Computed properties of SrNi2Si2N (I4/mmm)

The starting structure is a calculated one, made by putting other elements into a structure from the Materials Project or the Crystallography Open Database and relaxing it with the learned potential PET-OMat.

How was it computed?
The geometry is from r2SCAN (our DFT code, 500 eV cutoff) under symmetry constraints. Single-point runs followed with the hybrid HSE06 (our DFT code). Values from PBEsol (our DFT code) and the machine-learned potential PET-OMat-S follow a separate relaxation.

Computing times, on virtual CPUs of a shared AMD EPYC server
Method | k-points | One run
r2SCAN (our DFT code) | 11×11×11 | 59 s on 1 CPU
r2SCAN (VASP) | 11×11×11 | not given
PBEsol (our DFT code) | 11×11×11 | 38 s on 1 CPU
r2SCAN (our DFT code, second run) | 11×11×11 | 39 s on 1 CPU
HSE06 (our DFT code) | 10×10×10 | 36 s on 8 CPUs
PET-OMat-S | n/a | under 1 s on 1 CPU
PBEsol+DMFT (w2dynamics) | 10×10×10 | not given
One run is the wall time to compute the 6-atom cell from scratch, at fixed geometry with those k-points, plus any analysis of its bands, orbitals and charges, which differs between methods. DMFT's k-points and times are for primitive cells, which can have fewer atoms, and one run covers its bands and all the iterations of its loop.

The properties listed below are for a state with no moment on Ni. HSE06 tends to make a metal's bands too wide and its moments too large, so a GGA is often nearer to measurement. The density of states is a broadened average over interpolated bands, and can be 20% or more from the value at the Fermi level itself.

What does the calculation predict?
Property | r2SCAN | HSE06 | PBEsol | PET-OMat-S
Formation energy (eV/atom) | −0.826 | n/a | −0.836 | −0.772
Volume per atom (Å³) | 14.44 | n/a | 14.24 | 14.70
Bulk modulus (GPa) | n/a | n/a | 136 | 123
Density of states at E_F (states/eV per atom) | 0.32 | 0.24 | 0.33 | n/a
Shear modulus (GPa) | n/a | n/a | 59 | 55
Debye temperature from elasticity (K) | n/a | n/a | 456 | 443
Highest phonon at Γ (cm⁻¹) | n/a | n/a | 940 | 939

It has no band gap in r2SCAN. It has none in HSE06 either. Dynamical mean-field theory (PBEsol+DMFT in w2dynamics; U = 8.9 eV and J = 0.93 eV on Ni d; a static U of 6 eV on N p) describes the paramagnet at 600 K. Such results depend on U and J, and some true Mott insulators stay metals. The paramagnet is a Fermi liquid. It has a mass enhancement of 1.2 and no large unscreened d moment.

What is known of its stability?
At 0 K, PBEsol finds no imaginary vibration at the zone centre.

Where are the atoms?
Tetragonal, I4/mmm (No. 139), with a = 3.826 Å, c = 11.834 Å
N 2b (0, 0, 1/2)
Si 4e (0, 0, 0.3540)
Ni 4d (0, 1/2, 1/4)
Sr 2a (0, 0, 0)